Hexagonal Co2CO from first principles

Co2CO was modelled from Cr2CO (P-6m2; itself made from MoN by substitution) by replacing Cr by Co.

Structure relaxed by PBE in the program GPAW. Also run on that structure: MS2 (VASP). Relaxed separately: PBEsol+U (VASP; U = 3 eV on Ti d, U = 3.1 eV on V d, U = 3.5 eV on Cr d, U = 4.5 eV on Mn d, U = 4 eV on Co d) and the machine-learned potential SevenNet-0.

Computing times, on virtual CPUs of a shared server
Method | k-points | One run
PBE (GPAW) | 17×17×8 | 3.2 min on 2 CPUs
PBEsol+U (VASP) | 17×17×8 | not given
MS2 (VASP) | 17×17×8 | not given
HSE06 (VASP) | 10×10×4 | not given
SevenNet-0 | n/a | under 1 s on 1 CPU
One run is the wall time to compute the 4-atom cell from scratch, at fixed geometry with those k-points, plus any analysis of its bands, orbitals and charges, which differs between methods.

A machine-learned potential finds that this structure, once disturbed, distorts and gains at least 16 meV per atom. The density of states is a broadened average over interpolated bands, and can be 20% or more from the value at the Fermi level itself. The formation energy's elemental references include diamond-cubic C. The Fermi velocity is from interpolated bands, which at times puts it 10 to 20% too low. Bulk Co2CO was computed with parallel spins. At its relaxed geometry under PBE, the lower of two antiparallel starts ends about 70 meV per magnetic atom higher, and no other order was tried.

The crystal is hexagonal (P-6m2). Its primitive cell in POSCAR format:
Co2CO
1.0
2.7649 0 0
-1.3824 2.3945 0
0 0 5.0958
C O Co
1 1 2
Direct
0.6667 0.3333 0
0.3333 0.6667 0.5
0 0 0.7722
0 0 0.2278

Formation energy (eV/atom): PBE gives −0.056
Spin moment per atom (μB): PBE gives 0.52, PBEsol+U gives 0.89, MS2 gives 0.54
Volume per atom (Å³): PBE gives 8.43, SevenNet-0 gives 8.83
Bulk modulus (GPa): SevenNet-0 gives 332
Density of states at E_F (states/eV per atom): PBE gives 0.95, PBEsol+U gives 0.29, MS2 gives 0.38
Mean Fermi velocity (10⁵ m/s): PBE gives 1.6, PBEsol+U gives 3.7, MS2 gives 1.5

It has no band gap in PBE, and the states at the Fermi level are mainly Co d.

At 0 K, SevenNet-0 finds it unstable, with imaginary vibration at the zone centre (down to 324i cm⁻¹).